Relaxed structures: Sn2S3Se

In Sn2S3Se, one S atom in 12 (site 1 of 3) was replaced by N, P or Cl. All runs used one cell of 24 atoms, in which the atoms and the lattice relaxed.

Sn2S3Se (P3m1), relaxed in PBE+D3(BJ) (VASP):
{"group": "P3m1", "cell": {"a": 3.709, "c": 11.717}, "sites": [["S", "1a", 0, 0, 0.5023], ["S", "1b", "1/3", "2/3", 0.7426], ["S", "1c", "2/3", "1/3", 0.2522], ["Se", "1a", 0, 0, 0.0072], ["Sn", "1b", "1/3", "2/3", 0.3775], ["Sn", "1c", "2/3", "1/3", 0.8681]]}

N substituting for S (site 1 of 3) in Sn2S3Se (P3m1), 1 in 12, spin-polarized, relaxed in PBE+D3(BJ) (VASP):
{"group": "P3m1", "cell": {"a": 7.384, "c": 11.574}, "sites": [["N", "1a", 0, 0, 0.6979], ["S", "1b", "1/3", "2/3", 0.2583], ["S", "1c", "2/3", "1/3", 0.506], ["S", "3d", 0.0047, 0.5024, 0.7541], ["S", "3d", 0.1678, 0.3357, 0.4979], ["S", "3d", 0.3359, 0.1679, 0.2601], ["Se", "1c", "2/3", "1/3", 0.9897], ["Se", "3d", 0.1645, 0.329, 0.9907], ["Sn", "1a", 0, 0, 0.1357], ["Sn", "1b", "1/3", "2/3", 0.623], ["Sn", "3d", 0.3251, 0.1626, 0.6293], ["Sn", "3d", 0.5003, 0.0006, 0.1311]]}

P substituting for S (site 1 of 3) in Sn2S3Se (P3m1), 1 in 12, spin-polarized, relaxed in PBE+D3(BJ) (VASP):
{"group": "P3m1", "cell": {"a": 7.481, "c": 11.235}, "sites": [["P", "1a", 0, 0, 0.7615], ["S", "1b", "1/3", "2/3", 0.2549], ["S", "1c", "2/3", "1/3", 0.5036], ["S", "3d", 0.0069, 0.5034, 0.7555], ["S", "3d", 0.1663, 0.3325, 0.4955], ["S", "3d", 0.3356, 0.1678, 0.2577], ["Se", "1c", "2/3", "1/3", 0.9815], ["Se", "3d", 0.1641, 0.3283, 0.9821], ["Sn", "1a", 0, 0, 0.1308], ["Sn", "1b", "1/3", "2/3", 0.6204], ["Sn", "3d", 0.3318, 0.1659, 0.6317], ["Sn", "3d", 0.5012, 0.0023, 0.1266]]}

Cl substituting for S (site 1 of 3) in Sn2S3Se (P3m1), 1 in 12, relaxed in PBE+D3(BJ) (VASP):
{"group": "P3m1", "cell": {"a": 7.463, "c": 11.707}, "sites": [["Cl", "1a", 0, 0, 0.7544], ["S", "1b", "1/3", "2/3", 0.2598], ["S", "1c", "2/3", "1/3", 0.4862], ["S", "3d", 0.1657, 0.3315, 0.4988], ["S", "3d", 0.3321, 0.166, 0.2586], ["S", "3d", 0.5017, 0.0034, 0.7475], ["Se", "1c", "2/3", "1/3", 0.9951], ["Se", "3d", 0.1674, 0.3347, 0.9947], ["Sn", "1a", 0, 0, 0.1325], ["Sn", "1b", "1/3", "2/3", 0.6255], ["Sn", "3d", 0.3467, 0.1734, 0.6152], ["Sn", "3d", 0.5001, 0.0001, 0.134]]}
